Relaxed structures: ScInAlN3

Biaxial strain was applied to ScInAlN3 in the (0001) plane. Positive strain is tensile. The atoms and the rest of the lattice relaxed, so that the only stress is the imposed one.

ScInAlN3 (P3m1), relaxed in OFR2 (VASP):
{"group": "P3m1", "cell": {"a": 3.127, "c": 7.622}, "sites": [["Al", "1a", 0, 0, 0.996], ["In", "1b", "1/3", "2/3", 0.3287], ["N", "1a", 0, 0, 0.5104], ["N", "1b", "1/3", "2/3", 0.8478], ["N", "1c", "2/3", "1/3", 0.1395], ["Sc", "1c", "2/3", "1/3", 0.6776]]}

ScInAlN3 (P3m1), relaxed in HSE06 (VASP):
{"group": "P3m1", "cell": {"a": 3.121, "c": 7.615}, "sites": [["Al", "1a", 0, 0, 0.9966], ["In", "1b", "1/3", "2/3", 0.3281], ["N", "1a", 0, 0, 0.5092], ["N", "1b", "1/3", "2/3", 0.848], ["N", "1c", "2/3", "1/3", 0.1406], ["Sc", "1c", "2/3", "1/3", 0.6774]]}

ScInAlN3 (P3m1), -1% biaxial strain in the (0001) plane, relaxed in r2SCAN (VASP):
{"group": "P3m1", "cell": {"a": 3.098, "c": 7.677}, "sites": [["Al", "1a", 0, 0, 0.9964], ["In", "1b", "1/3", "2/3", 0.3279], ["N", "1a", 0, 0, 0.5095], ["N", "1b", "1/3", "2/3", 0.8492], ["N", "1c", "2/3", "1/3", 0.1393], ["Sc", "1c", "2/3", "1/3", 0.6778]]}

ScInAlN3 (P3m1), -1% biaxial strain in the (0001) plane, relaxed in OFR2 (VASP):
{"group": "P3m1", "cell": {"a": 3.096, "c": 7.656}, "sites": [["Al", "1a", 0, 0, 0.9959], ["In", "1b", "1/3", "2/3", 0.3284], ["N", "1a", 0, 0, 0.5105], ["N", "1b", "1/3", "2/3", 0.8482], ["N", "1c", "2/3", "1/3", 0.1392], ["Sc", "1c", "2/3", "1/3", 0.6777]]}

ScInAlN3 (P3m1), -1% biaxial strain in the (0001) plane, relaxed in r2SCAN+rVV10 (VASP):
{"group": "P3m1", "cell": {"a": 3.093, "c": 7.665}, "sites": [["Al", "1a", 0, 0, 0.9964], ["In", "1b", "1/3", "2/3", 0.3279], ["N", "1a", 0, 0, 0.5095], ["N", "1b", "1/3", "2/3", 0.8492], ["N", "1c", "2/3", "1/3", 0.1393], ["Sc", "1c", "2/3", "1/3", 0.6777]]}

ScInAlN3 (P3m1), -1% biaxial strain in the (0001) plane, relaxed in HSE06 (VASP):
{"group": "P3m1", "cell": {"a": 3.09, "c": 7.647}, "sites": [["Al", "1a", 0, 0, 0.9965], ["In", "1b", "1/3", "2/3", 0.3279], ["N", "1a", 0, 0, 0.5093], ["N", "1b", "1/3", "2/3", 0.8485], ["N", "1c", "2/3", "1/3", 0.1403], ["Sc", "1c", "2/3", "1/3", 0.6775]]}

ScInAlN3 (P3m1), +1% biaxial strain in the (0001) plane, relaxed in r2SCAN (VASP):
{"group": "P3m1", "cell": {"a": 3.16, "c": 7.614}, "sites": [["Al", "1a", 0, 0, 0.9966], ["In", "1b", "1/3", "2/3", 0.3285], ["N", "1a", 0, 0, 0.5093], ["N", "1b", "1/3", "2/3", 0.8482], ["N", "1c", "2/3", "1/3", 0.1398], ["Sc", "1c", "2/3", "1/3", 0.6776]]}

ScInAlN3 (P3m1), +1% biaxial strain in the (0001) plane, relaxed in OFR2 (VASP):
{"group": "P3m1", "cell": {"a": 3.158, "c": 7.59}, "sites": [["Al", "1a", 0, 0, 0.996], ["In", "1b", "1/3", "2/3", 0.329], ["N", "1a", 0, 0, 0.5104], ["N", "1b", "1/3", "2/3", 0.8473], ["N", "1c", "2/3", "1/3", 0.1397], ["Sc", "1c", "2/3", "1/3", 0.6775]]}

ScInAlN3 (P3m1), +1% biaxial strain in the (0001) plane, relaxed in r2SCAN+rVV10 (VASP):
{"group": "P3m1", "cell": {"a": 3.155, "c": 7.6}, "sites": [["Al", "1a", 0, 0, 0.9966], ["In", "1b", "1/3", "2/3", 0.3284], ["N", "1a", 0, 0, 0.5094], ["N", "1b", "1/3", "2/3", 0.8483], ["N", "1c", "2/3", "1/3", 0.1399], ["Sc", "1c", "2/3", "1/3", 0.6775]]}

ScInAlN3 (P3m1), +1% biaxial strain in the (0001) plane, relaxed in HSE06 (VASP):
{"group": "P3m1", "cell": {"a": 3.152, "c": 7.584}, "sites": [["Al", "1a", 0, 0, 0.9967], ["In", "1b", "1/3", "2/3", 0.3284], ["N", "1a", 0, 0, 0.5091], ["N", "1b", "1/3", "2/3", 0.8476], ["N", "1c", "2/3", "1/3", 0.1409], ["Sc", "1c", "2/3", "1/3", 0.6773]]}

ScInAlN3 (P3m1), +2% biaxial strain in the (0001) plane, relaxed in r2SCAN (VASP):
{"group": "P3m1", "cell": {"a": 3.192, "c": 7.582}, "sites": [["Al", "1a", 0, 0, 0.9967], ["In", "1b", "1/3", "2/3", 0.3288], ["N", "1a", 0, 0, 0.5093], ["N", "1b", "1/3", "2/3", 0.8477], ["N", "1c", "2/3", "1/3", 0.14], ["Sc", "1c", "2/3", "1/3", 0.6775]]}

ScInAlN3 (P3m1), +2% biaxial strain in the (0001) plane, relaxed in OFR2 (VASP):
{"group": "P3m1", "cell": {"a": 3.189, "c": 7.556}, "sites": [["Al", "1a", 0, 0, 0.9961], ["In", "1b", "1/3", "2/3", 0.3293], ["N", "1a", 0, 0, 0.5104], ["N", "1b", "1/3", "2/3", 0.8467], ["N", "1c", "2/3", "1/3", 0.1399], ["Sc", "1c", "2/3", "1/3", 0.6775]]}

ScInAlN3 (P3m1), +2% biaxial strain in the (0001) plane, relaxed in r2SCAN+rVV10 (VASP):
{"group": "P3m1", "cell": {"a": 3.187, "c": 7.567}, "sites": [["Al", "1a", 0, 0, 0.9967], ["In", "1b", "1/3", "2/3", 0.3287], ["N", "1a", 0, 0, 0.5093], ["N", "1b", "1/3", "2/3", 0.8478], ["N", "1c", "2/3", "1/3", 0.1401], ["Sc", "1c", "2/3", "1/3", 0.6774]]}

ScInAlN3 (P3m1), +2% biaxial strain in the (0001) plane, relaxed in HSE06 (VASP):
{"group": "P3m1", "cell": {"a": 3.183, "c": 7.552}, "sites": [["Al", "1a", 0, 0, 0.9968], ["In", "1b", "1/3", "2/3", 0.3286], ["N", "1a", 0, 0, 0.509], ["N", "1b", "1/3", "2/3", 0.8471], ["N", "1c", "2/3", "1/3", 0.1411], ["Sc", "1c", "2/3", "1/3", 0.6773]]}

ScInAlN3 (P3m1), +2% biaxial strain in the (0001) plane, other dimensions held, relaxed in r2SCAN (VASP):
{"group": "P3m1", "cell": {"a": 3.192, "c": 7.646}, "sites": [["Al", "1a", 0, 0, 0.9967], ["In", "1b", "1/3", "2/3", 0.3288], ["N", "1a", 0, 0, 0.5093], ["N", "1b", "1/3", "2/3", 0.8477], ["N", "1c", "2/3", "1/3", 0.14], ["Sc", "1c", "2/3", "1/3", 0.6775]]}

ScInAlN3 (P3m1), +2% biaxial strain in the (0001) plane, other dimensions held, relaxed in OFR2 (VASP):
{"group": "P3m1", "cell": {"a": 3.189, "c": 7.622}, "sites": [["Al", "1a", 0, 0, 0.9962], ["In", "1b", "1/3", "2/3", 0.3293], ["N", "1a", 0, 0, 0.5104], ["N", "1b", "1/3", "2/3", 0.8467], ["N", "1c", "2/3", "1/3", 0.1399], ["Sc", "1c", "2/3", "1/3", 0.6775]]}

ScInAlN3 (P3m1), +2% biaxial strain in the (0001) plane, other dimensions held, relaxed in r2SCAN+rVV10 (VASP):
{"group": "P3m1", "cell": {"a": 3.187, "c": 7.632}, "sites": [["Al", "1a", 0, 0, 0.9967], ["In", "1b", "1/3", "2/3", 0.3287], ["N", "1a", 0, 0, 0.5093], ["N", "1b", "1/3", "2/3", 0.8477], ["N", "1c", "2/3", "1/3", 0.1401], ["Sc", "1c", "2/3", "1/3", 0.6774]]}

ScInAlN3 (P3m1), +2% biaxial strain in the (0001) plane, other dimensions held, relaxed in HSE06 (VASP):
{"group": "P3m1", "cell": {"a": 3.183, "c": 7.615}, "sites": [["Al", "1a", 0, 0, 0.9968], ["In", "1b", "1/3", "2/3", 0.3287], ["N", "1a", 0, 0, 0.5091], ["N", "1b", "1/3", "2/3", 0.8471], ["N", "1c", "2/3", "1/3", 0.1411], ["Sc", "1c", "2/3", "1/3", 0.6772]]}
